Relaxed structures: Al2SnO5

One point defect at a time was put into Al2SnO5: O vacancy (next to 2 Al and 1 Sn); Al vacancy; Sn vacancy. The perfect cell has 48 atoms. Its lattice was held, and the atoms relaxed.

Al2SnO5 (Cmcm), relaxed in HSE06:
{"group": "Cmcm", "cell": {"a": 3.631, "b": 9.554, "c": 10.063}, "sites": [["Al", "8f", 0, 0.1364, 0.052], ["O", "4c", 0, 0.2246, 0.25], ["O", "8f", 0, 0.0431, 0.6097], ["O", "8f", 0, 0.3095, 0.5662], ["Sn", "4c", 0, 0.1859, 0.75]]}

Al2SnO5 (Cmcm), relaxed in r2SCAN+rVV10:
{"group": "Cmcm", "cell": {"a": 3.633, "b": 9.561, "c": 10.035}, "sites": [["Al", "8f", 0, 0.136, 0.0531], ["O", "4c", 0, 0.2218, 0.25], ["O", "8f", 0, 0.0437, 0.6098], ["O", "8f", 0, 0.3105, 0.5657], ["Sn", "4c", 0, 0.1871, 0.75]]}

A neutral O vacancy (next to 2 Al and 1 Sn) in Al2SnO5 (Cmcm), 48-atom cell, relaxed in HSE06:
47
Lattice="5.4458 4.7769 0 -5.4458 4.7769 0 0 0 10.0626" pbc="T T T"
Al 0.032 1.268 0.421
Al -1.847 6.045 0.421
Al 1.815 6.143 0.538
O -1.731 1.799 0.726
O 1.815 1.854 0.719
O -0.084 6.576 0.726
O -1.752 4.374 1.046
O -0.064 9.151 1.046
O 1.815 4.422 1.241
Sn -1.775 3.036 2.452
O 1.815 6.97 2.519
Sn -0.041 7.813 2.452
O 0.045 2.24 2.699
Sn 1.815 3.109 2.674
O -1.86 7.017 2.699
O -1.82 4.399 3.865
O 0.005 9.176 3.865
O 1.815 4.461 4.202
O -1.823 1.829 4.332
Al 1.815 6.265 4.314
O 0.007 6.606 4.332
Al -0.03 1.329 4.468
O 1.815 1.857 4.465
Al -1.786 6.106 4.468
Al -1.861 3.517 5.485
O 1.815 7.761 5.522
Al 0.045 8.294 5.485
Al 1.815 3.326 5.634
O -0.075 3.011 5.741
O -1.74 7.788 5.741
O -0.025 0.436 6.091
O -1.79 5.212 6.091
Sn 1.815 6.025 7.274
O 1.815 2.578 7.362
Sn -0.057 1.794 7.521
Sn -1.758 6.571 7.521
O -1.954 2.491 7.67
O 0.139 7.268 7.67
O 0.066 0.378 8.887
O -1.881 5.155 8.887
O 1.815 5.154 9.07
O 0.033 2.935 9.352
O -1.848 7.711 9.352
Al -1.889 3.421 9.469
Al 0.073 8.197 9.469
Al 1.815 3.483 9.699
O 1.815 7.746 9.687

A neutral O vacancy (next to 2 Al and 1 Sn) in Al2SnO5 (Cmcm), 48-atom cell, relaxed in PBEsol:
47
Lattice="5.4768 4.8056 0 -5.4768 4.8056 0 0 0 10.0525" pbc="T T T"
Al 0.021 1.305 0.49
Al -1.846 6.111 0.49
Al 1.826 6.189 0.522
O -1.771 1.818 0.715
O 1.826 1.884 0.667
O -0.055 6.623 0.715
O -1.784 4.407 1.076
O -0.041 9.212 1.076
O 1.826 4.446 1.194
Sn -1.784 3.042 2.48
O 1.826 6.985 2.519
Sn -0.041 7.848 2.48
O 0.051 2.177 2.61
Sn 1.826 3.117 2.632
O -1.877 6.983 2.61
O -1.806 4.389 3.915
O -0.019 9.195 3.915
O 1.826 4.473 4.177
O -1.814 1.81 4.338
Al 1.826 6.287 4.3
O -0.011 6.616 4.338
O 1.826 1.851 4.439
Al -0.021 1.304 4.471
Al -1.805 6.11 4.471
O 1.826 7.791 5.487
Al 1.826 3.342 5.625
Al -1.867 3.502 5.571
Al 0.041 8.308 5.571
O -0.04 3.021 5.728
O -1.785 7.827 5.728
O 0 0.433 6.115
O -1.826 5.239 6.115
Sn 1.826 6.077 7.217
O 1.826 2.662 7.437
Sn -0.057 1.816 7.535
O -1.964 2.58 7.538
Sn -1.769 6.622 7.535
O 0.139 7.385 7.538
O 0.046 0.411 8.921
O -1.872 5.216 8.921
O 1.826 5.204 9.025
O -0.012 2.983 9.351
O -1.814 7.789 9.351
Al -1.9 3.474 9.477
Al 0.075 8.28 9.477
Al 1.826 3.502 9.615
O 1.826 7.798 9.617

A neutral O vacancy (next to 2 Al and 1 Sn) in Al2SnO5 (Cmcm), 48-atom cell, relaxed in r2SCAN:
47
Lattice="5.455 4.7873 0 -5.455 4.7873 0 0 0 10.059" pbc="T T T"
Al 0.026 1.28 0.451
Al -1.845 6.067 0.451
Al 1.818 6.161 0.532
O -1.746 1.8 0.719
O 1.818 1.864 0.695
O -0.072 6.588 0.719
O -1.764 4.385 1.06
O -0.055 9.173 1.06
O 1.818 4.432 1.224
Sn -1.777 3.032 2.464
O 1.818 6.97 2.52
Sn -0.041 7.82 2.464
O 0.048 2.207 2.662
Sn 1.818 3.106 2.657
O -1.866 6.994 2.662
O -1.817 4.39 3.887
O -0.002 9.177 3.887
O 1.818 4.463 4.189
O -1.818 1.814 4.335
Al 1.818 6.268 4.307
O -0.001 6.601 4.335
Al -0.026 1.313 4.467
O 1.818 1.851 4.459
Al -1.792 6.1 4.467
Al -1.863 3.512 5.526
O 1.818 7.771 5.509
Al 0.044 8.299 5.526
Al 1.818 3.333 5.631
O -0.063 3.019 5.734
O -1.756 7.807 5.734
O -0.013 0.436 6.104
O -1.805 5.223 6.104
Sn 1.818 6.045 7.248
O 1.818 2.611 7.387
Sn -0.058 1.809 7.527
Sn -1.761 6.596 7.527
O -1.961 2.537 7.616
O 0.143 7.324 7.616
O 0.058 0.395 8.9
O -1.876 5.182 8.9
O 1.818 5.177 9.051
O 0.014 2.961 9.353
O -1.832 7.748 9.353
Al -1.893 3.446 9.467
Al 0.074 8.233 9.467
Al 1.818 3.495 9.669
O 1.818 7.771 9.662

A neutral O vacancy (next to 2 Al and 1 Sn) in Al2SnO5 (Cmcm), 48-atom cell, relaxed in r2SCAN+rVV10:
47
Lattice="5.4488 4.7807 0 -5.4488 4.7807 0 0 0 10.0354" pbc="T T T"
Al 0.023 1.285 0.472
Al -1.839 6.066 0.472
Al 1.816 6.153 0.523
O -1.754 1.797 0.716
O 1.816 1.865 0.675
O -0.062 6.578 0.716
O -1.768 4.38 1.071
O -0.048 9.161 1.071
O 1.816 4.424 1.206
Sn -1.775 3.021 2.468
O 1.816 6.955 2.517
Sn -0.041 7.802 2.468
O 0.051 2.182 2.627
Sn 1.816 3.099 2.636
O -1.867 6.963 2.627
O -1.81 4.372 3.892
O -0.007 9.152 3.892
O 1.816 4.45 4.165
O -1.808 1.799 4.327
Al 1.816 6.252 4.294
O -0.009 6.58 4.327
O 1.816 1.845 4.444
Al -0.02 1.3 4.459
Al -1.796 6.081 4.459
Al -1.86 3.498 5.542
O 1.816 7.754 5.487
Al 0.043 8.279 5.542
Al 1.816 3.337 5.619
O -0.052 3.019 5.723
O -1.765 7.8 5.723
O -0.002 0.436 6.101
O -1.815 5.216 6.101
Sn 1.816 6.038 7.212
O 1.816 2.627 7.401
Sn -0.057 1.813 7.517
Sn -1.759 6.593 7.517
O -1.962 2.548 7.558
O 0.146 7.329 7.558
O 0.051 0.404 8.89
O -1.868 5.184 8.89
O 1.816 5.177 9.014
O -0.002 2.97 9.332
O -1.814 7.751 9.332
Al -1.891 3.453 9.453
Al 0.074 8.233 9.453
Al 1.816 3.49 9.62
O 1.816 7.765 9.624

A neutral Al vacancy in Al2SnO5 (Cmcm), 48-atom cell, spin-polarized, relaxed in HSE06:
47
Lattice="5.4458 4.7769 0 -5.4458 4.7769 0 0 0 10.0626" pbc="T T T"
Al 0.061 1.164 0.444
O 1.741 1.782 0.617
Al -1.913 6.058 0.591
O -0.073 6.582 0.601
O -1.617 1.862 0.679
O 1.685 4.373 1.011
O 0.144 9.051 1.037
O -1.973 4.344 1.175
O -1.827 6.989 2.309
Sn 1.815 3.113 2.471
Sn 0.023 7.753 2.504
Sn -1.811 2.99 2.59
O 0.029 2.202 2.697
O 1.823 7.026 2.825
O 1.875 4.456 3.902
O -0.099 9.164 3.877
O -1.745 4.372 3.987
O 1.911 1.865 4.313
O -0.118 6.64 4.398
Al 0.057 1.34 4.457
O -1.769 1.849 4.481
Al 1.815 6.177 4.514
Al -1.837 6.038 4.61
Al 1.849 3.56 5.46
Al -0.056 8.277 5.504
Al -1.774 3.442 5.597
O 0.134 2.976 5.717
O 1.75 7.76 5.68
O -1.877 7.781 5.841
O 0.105 0.418 6.079
O 1.772 5.227 6.142
O -1.856 5.176 6.211
O -1.776 2.581 7.321
Sn 0.003 1.748 7.496
Sn 1.816 6.641 7.511
Sn -1.845 6.545 7.62
O -0.044 7.384 7.605
O 1.78 2.557 7.869
O 1.793 4.987 8.703
O -0.059 0.367 8.889
O -1.82 5.186 9.023
O 1.861 7.809 9.167
O -0.185 2.912 9.443
Al 0.078 8.198 9.431
O -1.756 7.705 9.514
Al 1.799 3.398 9.61
Al -1.924 3.514 9.612

A neutral Al vacancy in Al2SnO5 (Cmcm), 48-atom cell, spin-polarized, relaxed in PBEsol:
47
Lattice="5.4768 4.8056 0 -5.4768 4.8056 0 0 0 10.0525" pbc="T T T"
Al 0.053 1.242 0.582
O -1.652 1.929 0.61
O 1.797 1.853 0.619
Al -1.904 6.076 0.586
O -0.16 6.707 0.595
O 1.687 4.407 1.043
O -1.97 4.368 1.122
O 0.123 9.156 1.108
O 0.014 2.115 2.544
Sn -1.856 2.963 2.514
Sn 1.816 3.084 2.522
O -1.858 6.932 2.486
Sn 0.019 7.761 2.504
O 1.821 6.995 2.805
O -1.757 4.355 3.926
O -0.084 9.166 3.912
O 1.841 4.434 3.954
O 1.834 1.828 4.33
O -1.78 1.82 4.448
O -0.074 6.627 4.425
Al 0.018 1.284 4.476
Al -1.854 6.075 4.486
Al 1.817 6.184 4.517
Al -1.798 3.459 5.57
Al 1.825 3.531 5.553
Al -0.042 8.279 5.552
O 0.067 2.98 5.72
O -1.887 7.798 5.747
O 1.803 7.784 5.686
O 0.059 0.397 6.118
O -1.885 5.202 6.126
O 1.781 5.237 6.172
O -1.795 2.671 7.447
Sn 0 1.771 7.527
Sn -1.842 6.573 7.537
O -0.045 7.471 7.526
Sn 1.824 6.669 7.553
O 1.824 2.646 7.702
O 2.056 5.08 8.756
O -0.001 0.439 8.972
O -1.846 5.244 8.981
O 1.831 7.904 9.189
O -0.056 3.074 9.352
O -1.783 7.831 9.444
Al -1.89 3.505 9.517
Al 1.805 3.479 9.541
Al 0.06 8.298 9.49

A neutral Sn vacancy in Al2SnO5 (Cmcm), 48-atom cell, spin-polarized, relaxed in HSE06:
{"group": "Amm2", "cell": {"a": 10.063, "b": 10.892, "c": 9.554}, "sites": [["Al", "4c", 0.2017, 0, 0.4756], ["Al", "4c", 0.3095, 0, 0.2], ["Al", "8f", 0.1817, 0.1713, 0.9679], ["Al", "8f", 0.3031, 0.1684, 0.6998], ["O", "2a", 0, 0, 0.5596], ["O", "2b", 0.5, 0, 0.1126], ["O", "4c", 0.1392, 0, 0.2874], ["O", "4c", 0.1974, 0, 0.0102], ["O", "4c", 0.3182, 0, 0.6468], ["O", "4c", 0.3618, 0, 0.3805], ["O", "4d", 0, 0.1708, 0.0382], ["O", "4e", 0.5, 0.1683, 0.6136], ["O", "8f", 0.14, 0.1696, 0.785], ["O", "8f", 0.189, 0.1645, 0.5215], ["O", "8f", 0.3157, 0.165, 0.1496], ["O", "8f", 0.3551, 0.1625, 0.8824], ["Sn", "2b", 0.5, 0, 0.5258], ["Sn", "4d", 0, 0.1715, 0.6423], ["Sn", "4e", 0.5, 0.1666, 0.0206]]}

A neutral Sn vacancy in Al2SnO5 (Cmcm), 48-atom cell, spin-polarized, relaxed in PBEsol:
{"group": "Amm2", "cell": {"a": 10.052, "b": 10.954, "c": 9.611}, "sites": [["Al", "4c", 0.1911, 0, 0.4779], ["Al", "4c", 0.2933, 0, 0.1918], ["Al", "8f", 0.1843, 0.1638, 0.9701], ["Al", "8f", 0.3042, 0.1668, 0.6989], ["O", "2a", 0, 0, 0.5623], ["O", "2b", 0.5, 0, 0.1147], ["O", "4c", 0.1276, 0, 0.2965], ["O", "4c", 0.2008, 0, 0.0179], ["O", "4c", 0.3162, 0, 0.6417], ["O", "4c", 0.3513, 0, 0.3737], ["O", "4d", 0, 0.167, 0.0395], ["O", "4e", 0.5, 0.1656, 0.6101], ["O", "8f", 0.1412, 0.1649, 0.7868], ["O", "8f", 0.1846, 0.1675, 0.5213], ["O", "8f", 0.3152, 0.1678, 0.1492], ["O", "8f", 0.3571, 0.1648, 0.8808], ["Sn", "2b", 0.5, 0, 0.5133], ["Sn", "4d", 0, 0.1739, 0.6454], ["Sn", "4e", 0.5, 0.1648, 0.0228]]}

A neutral Sn vacancy in Al2SnO5 (Cmcm), 48-atom cell, spin-polarized, relaxed in r2SCAN:
{"group": "Amm2", "cell": {"a": 10.059, "b": 10.91, "c": 9.575}, "sites": [["Al", "4c", 0.1992, 0, 0.4741], ["Al", "4c", 0.3074, 0, 0.1984], ["Al", "8f", 0.1812, 0.1683, 0.968], ["Al", "8f", 0.3034, 0.1674, 0.7001], ["O", "2a", 0, 0, 0.5573], ["O", "2b", 0.5, 0, 0.1144], ["O", "4c", 0.1383, 0, 0.2863], ["O", "4c", 0.201, 0, 0.0126], ["O", "4c", 0.3165, 0, 0.6458], ["O", "4c", 0.3604, 0, 0.3795], ["O", "4d", 0, 0.168, 0.0389], ["O", "4e", 0.5, 0.167, 0.6147], ["O", "8f", 0.1399, 0.1675, 0.7849], ["O", "8f", 0.1873, 0.1658, 0.5197], ["O", "8f", 0.3164, 0.1665, 0.1515], ["O", "8f", 0.3554, 0.1618, 0.8829], ["Sn", "2b", 0.5, 0, 0.5235], ["Sn", "4d", 0, 0.172, 0.6412], ["Sn", "4e", 0.5, 0.1666, 0.0229]]}

A neutral Sn vacancy in Al2SnO5 (Cmcm), 48-atom cell, spin-polarized, relaxed in r2SCAN+rVV10:
{"group": "Amm2", "cell": {"a": 10.035, "b": 10.898, "c": 9.561}, "sites": [["Al", "4c", 0.1983, 0, 0.4737], ["Al", "4c", 0.3073, 0, 0.1983], ["Al", "8f", 0.1811, 0.168, 0.9682], ["Al", "8f", 0.3037, 0.1672, 0.7003], ["O", "2a", 0, 0, 0.5565], ["O", "2b", 0.5, 0, 0.1151], ["O", "4c", 0.1375, 0, 0.2856], ["O", "4c", 0.2015, 0, 0.0125], ["O", "4c", 0.3163, 0, 0.6458], ["O", "4c", 0.3601, 0, 0.3795], ["O", "4d", 0, 0.1671, 0.0394], ["O", "4e", 0.5, 0.1669, 0.6153], ["O", "8f", 0.1398, 0.1671, 0.7849], ["O", "8f", 0.187, 0.1659, 0.5191], ["O", "8f", 0.3162, 0.1666, 0.1518], ["O", "8f", 0.3556, 0.1616, 0.8831], ["Sn", "2b", 0.5, 0, 0.5234], ["Sn", "4d", 0, 0.1722, 0.6409], ["Sn", "4e", 0.5, 0.1666, 0.0234]]}
